Relaxed structures: Y4ScAl5

In Y4ScAl5, every Sc atom was replaced by Ti, Zr or La. Each began in the structure of Y4ScAl5, and the atoms and the lattice relaxed within its symmetry.

Y4ScAl5 (P4/mmm), relaxed in PBEsol:
{"group": "P4/mmm", "cell": {"a": 3.508, "c": 17.752}, "sites": [["Al", "1d", 0.5, 0.5, 0.5], ["Al", "2h", 0.5, 0.5, 0.0861], ["Al", "2h", 0.5, 0.5, 0.2938], ["Sc", "1a", 0, 0, 0], ["Y", "2g", 0, 0, 0.1911], ["Y", "2g", 0, 0, 0.3968]]}

Y4ScAl5 (P4/mmm), relaxed in r2SCAN+rVV10:
{"group": "P4/mmm", "cell": {"a": 3.536, "c": 17.878}, "sites": [["Al", "1d", 0.5, 0.5, 0.5], ["Al", "2h", 0.5, 0.5, 0.0852], ["Al", "2h", 0.5, 0.5, 0.2935], ["Sc", "1a", 0, 0, 0], ["Y", "2g", 0, 0, 0.1907], ["Y", "2g", 0, 0, 0.3966]]}

Y4ScAl5 (P4/mmm), relaxed in HSE06:
{"group": "P4/mmm", "cell": {"a": 3.544, "c": 17.852}, "sites": [["Al", "1d", 0.5, 0.5, 0.5], ["Al", "2h", 0.5, 0.5, 0.0858], ["Al", "2h", 0.5, 0.5, 0.2938], ["Sc", "1a", 0, 0, 0], ["Y", "2g", 0, 0, 0.1911], ["Y", "2g", 0, 0, 0.3968]]}

Y4TiAl5 (P4/mmm), spin-polarized, relaxed in PBEsol:
{"group": "P4/mmm", "cell": {"a": 3.471, "c": 17.63}, "sites": [["Al", "1d", 0.5, 0.5, 0.5], ["Al", "2h", 0.5, 0.5, 0.0759], ["Al", "2h", 0.5, 0.5, 0.2893], ["Ti", "1a", 0, 0, 0], ["Y", "2g", 0, 0, 0.1849], ["Y", "2g", 0, 0, 0.3945]]}

Y4TiAl5 (P4/mmm), spin-polarized, relaxed in r2SCAN+rVV10:
{"group": "P4/mmm", "cell": {"a": 3.491, "c": 17.843}, "sites": [["Al", "1d", 0.5, 0.5, 0.5], ["Al", "2h", 0.5, 0.5, 0.0752], ["Al", "2h", 0.5, 0.5, 0.2889], ["Ti", "1a", 0, 0, 0], ["Y", "2g", 0, 0, 0.1842], ["Y", "2g", 0, 0, 0.3943]]}

Y4TiAl5 (P4/mmm), spin-polarized, relaxed in HSE06:
{"group": "P4/mmm", "cell": {"a": 3.512, "c": 17.716}, "sites": [["Al", "1d", 0.5, 0.5, 0.5], ["Al", "2h", 0.5, 0.5, 0.0764], ["Al", "2h", 0.5, 0.5, 0.2895], ["Ti", "1a", 0, 0, 0], ["Y", "2g", 0, 0, 0.1848], ["Y", "2g", 0, 0, 0.3947]]}

Y4ZrAl5 (P4/mmm), unstable to distortion according to a learned potential, relaxed in PBEsol:
{"group": "P4/mmm", "cell": {"a": 3.568, "c": 17.189}, "sites": [["Al", "1d", 0.5, 0.5, 0.5], ["Al", "2h", 0.5, 0.5, 0.0826], ["Al", "2h", 0.5, 0.5, 0.2934], ["Y", "2g", 0, 0, 0.1905], ["Y", "2g", 0, 0, 0.3963], ["Zr", "1a", 0, 0, 0]]}

Y4ZrAl5 (P4/mmm), unstable to distortion according to a learned potential, relaxed in r2SCAN+rVV10:
{"group": "P4/mmm", "cell": {"a": 3.595, "c": 17.326}, "sites": [["Al", "1d", 0.5, 0.5, 0.5], ["Al", "2h", 0.5, 0.5, 0.0815], ["Al", "2h", 0.5, 0.5, 0.2932], ["Y", "2g", 0, 0, 0.19], ["Y", "2g", 0, 0, 0.3962], ["Zr", "1a", 0, 0, 0]]}

Y4ZrAl5 (P4/mmm), unstable to distortion according to a learned potential, relaxed in HSE06:
{"group": "P4/mmm", "cell": {"a": 3.597, "c": 17.35}, "sites": [["Al", "1d", 0.5, 0.5, 0.5], ["Al", "2h", 0.5, 0.5, 0.0814], ["Al", "2h", 0.5, 0.5, 0.2932], ["Y", "2g", 0, 0, 0.1899], ["Y", "2g", 0, 0, 0.3961], ["Zr", "1a", 0, 0, 0]]}

Y4LaAl5 (P4/mmm), relaxed in r2SCAN+rVV10:
{"group": "P4/mmm", "cell": {"a": 3.633, "c": 18.183}, "sites": [["Al", "1d", 0.5, 0.5, 0.5], ["Al", "2h", 0.5, 0.5, 0.113], ["Al", "2h", 0.5, 0.5, 0.305], ["La", "1a", 0, 0, 0], ["Y", "2g", 0, 0, 0.2078], ["Y", "2g", 0, 0, 0.4026]]}

Y4LaAl5 (P4/mmm), relaxed in HSE06:
{"group": "P4/mmm", "cell": {"a": 3.641, "c": 18.179}, "sites": [["Al", "1d", 0.5, 0.5, 0.5], ["Al", "2h", 0.5, 0.5, 0.1125], ["Al", "2h", 0.5, 0.5, 0.3049], ["La", "1a", 0, 0, 0], ["Y", "2g", 0, 0, 0.2075], ["Y", "2g", 0, 0, 0.4025]]}

Y4LaAl5 (P4/mmm), held on the lattice of Y4ScAl5, relaxed in r2SCAN:
{"group": "P4/mmm", "cell": {"a": 3.545, "c": 17.925}, "sites": [["Al", "1d", 0.5, 0.5, 0.5], ["Al", "2h", 0.5, 0.5, 0.1123], ["Al", "2h", 0.5, 0.5, 0.3048], ["La", "1a", 0, 0, 0], ["Y", "2g", 0, 0, 0.2073], ["Y", "2g", 0, 0, 0.4024]]}

Y4LaAl5 (P4/mmm), held on the lattice of Y4ScAl5, relaxed in PBEsol:
{"group": "P4/mmm", "cell": {"a": 3.508, "c": 17.752}, "sites": [["Al", "1d", 0.5, 0.5, 0.5], ["Al", "2h", 0.5, 0.5, 0.1115], ["Al", "2h", 0.5, 0.5, 0.3045], ["La", "1a", 0, 0, 0], ["Y", "2g", 0, 0, 0.2069], ["Y", "2g", 0, 0, 0.4023]]}

Y4LaAl5 (P4/mmm), held on the lattice of Y4ScAl5, relaxed in r2SCAN+rVV10:
{"group": "P4/mmm", "cell": {"a": 3.536, "c": 17.878}, "sites": [["Al", "1d", 0.5, 0.5, 0.5], ["Al", "2h", 0.5, 0.5, 0.1121], ["Al", "2h", 0.5, 0.5, 0.3047], ["La", "1a", 0, 0, 0], ["Y", "2g", 0, 0, 0.2072], ["Y", "2g", 0, 0, 0.4024]]}

Y4LaAl5 (P4/mmm), held on the lattice of Y4ScAl5, relaxed in HSE06:
{"group": "P4/mmm", "cell": {"a": 3.544, "c": 17.855}, "sites": [["Al", "1d", 0.5, 0.5, 0.5], ["Al", "2h", 0.5, 0.5, 0.1118], ["Al", "2h", 0.5, 0.5, 0.3046], ["La", "1a", 0, 0, 0], ["Y", "2g", 0, 0, 0.2071], ["Y", "2g", 0, 0, 0.4023]]}
